Relaxed structures: WTe2

One point defect at a time was put into WTe2: Li interstitial; F interstitial. The perfect cell has 24 atoms. Its lattice was held, and the atoms relaxed.

WTe2 (P63/mmc), relaxed in rev-vdW-DF2 (VASP):
{"group": "P6_3/mmc", "cell": {"a": 3.536, "c": 14.114}, "sites": [["Te", "4f", "1/3", "2/3", 0.6209], ["W", "2c", "1/3", "2/3", 0.25]]}

WTe2 (P63/mmc), relaxed in vdW-DF-C09 (SIESTA):
{"group": "P6_3/mmc", "cell": {"a": 3.535, "c": 13.934}, "sites": [["Te", "4f", "1/3", "2/3", 0.1181], ["W", "2d", "1/3", "2/3", 0.75]]}

A neutral Li interstitial in WTe2 (P63/mmc), 24-atom cell, relaxed in rev-vdW-DF2 (VASP):
{"group": "P-3m1", "cell": {"a": 7.072, "c": 14.114}, "sites": [["Li", "1b", 0, 0, 0.5], ["Te", "2d", "1/3", "2/3", 0.1098], ["Te", "2d", "1/3", "2/3", 0.3791], ["Te", "6i", 0.1657, 0.3314, 0.8841], ["Te", "6i", 0.167, 0.3341, 0.6296], ["W", "2d", "1/3", "2/3", 0.7567], ["W", "6i", 0.1733, 0.3467, 0.2439]]}

A neutral Li interstitial in WTe2 (P63/mmc), 24-atom cell, relaxed in vdW-DF-C09 (SIESTA):
{"group": "P-3m1", "cell": {"a": 7.07, "c": 13.934}, "sites": [["Li", "1b", 0, 0, 0.5], ["Te", "2d", "1/3", "2/3", 0.1074], ["Te", "2d", "1/3", "2/3", 0.3831], ["Te", "6i", 0.1654, 0.3308, 0.8862], ["Te", "6i", 0.1676, 0.3352, 0.627], ["W", "2d", "1/3", "2/3", 0.7569], ["W", "6i", 0.1736, 0.3472, 0.2444]]}
